Relaxed structures: PdAu

One point defect at a time was put into strained PdAu: Pd vacancy; Au vacancy; Pd-on-Au antisite. The perfect cell has 32 atoms. Its lattice was held, and the atoms relaxed.

PdAu (R-3m), under -0.5% of biaxial strain in the (0001) plane ({111} on the underlying cubic axes), relaxed in PBEsol (VASP):
{"group": "R-3m", "cell": {"a": 2.818, "c": 13.719}, "sites": [["Au", "3a", 0, 0, 0], ["Pd", "3b", 0, 0, 0.5]]}

A neutral Pd vacancy in PdAu (R-3m), under -0.5% of biaxial strain in the (0001) plane ({111} on the underlying cubic axes), 32-atom cell, relaxed in PBEsol (VASP):
{"group": "R-3m", "cell": {"a": 11.273, "c": 13.719}, "sites": [["Au", "3a", 0, 0, 0], ["Au", "9e", 0, 0.5, 0], ["Au", "18f", 0, 0.2504, 0], ["Au", "18h", 0.0822, 0.1644, 0.6636], ["Pd", "9d", 0, 0.5, 0.5], ["Pd", "18g", 0, 0.2492, 0.5], ["Pd", "18h", 0.0833, 0.1667, 0.1675]]}

A neutral Au vacancy in PdAu (R-3m), under -0.5% of biaxial strain in the (0001) plane ({111} on the underlying cubic axes), 32-atom cell, relaxed in PBEsol (VASP):
{"group": "R-3m", "cell": {"a": 11.273, "c": 13.719}, "sites": [["Au", "9e", 0, 0.5, 0], ["Au", "18f", 0, 0.2436, 0], ["Au", "18h", 0.0841, 0.1681, 0.6665], ["Pd", "3b", 0, 0, 0.5], ["Pd", "9d", 0, 0.5, 0.5], ["Pd", "18g", 0, 0.2516, 0.5], ["Pd", "18h", 0.0818, 0.1637, 0.1656]]}

A neutral Pd-on-Au antisite in PdAu (R-3m), under -0.5% of biaxial strain in the (0001) plane ({111} on the underlying cubic axes), 32-atom cell, relaxed in PBEsol (VASP):
{"group": "R-3m", "cell": {"a": 11.273, "c": 13.719}, "sites": [["Au", "9e", 0, 0.5, 0], ["Au", "18f", 0, 0.2482, 0], ["Au", "18h", 0.0835, 0.167, 0.6666], ["Pd", "3a", 0, 0, 0], ["Pd", "3b", 0, 0, 0.5], ["Pd", "9d", 0, 0.5, 0.5], ["Pd", "18g", 0, 0.2504, 0.5], ["Pd", "18h", 0.0828, 0.1655, 0.1662]]}
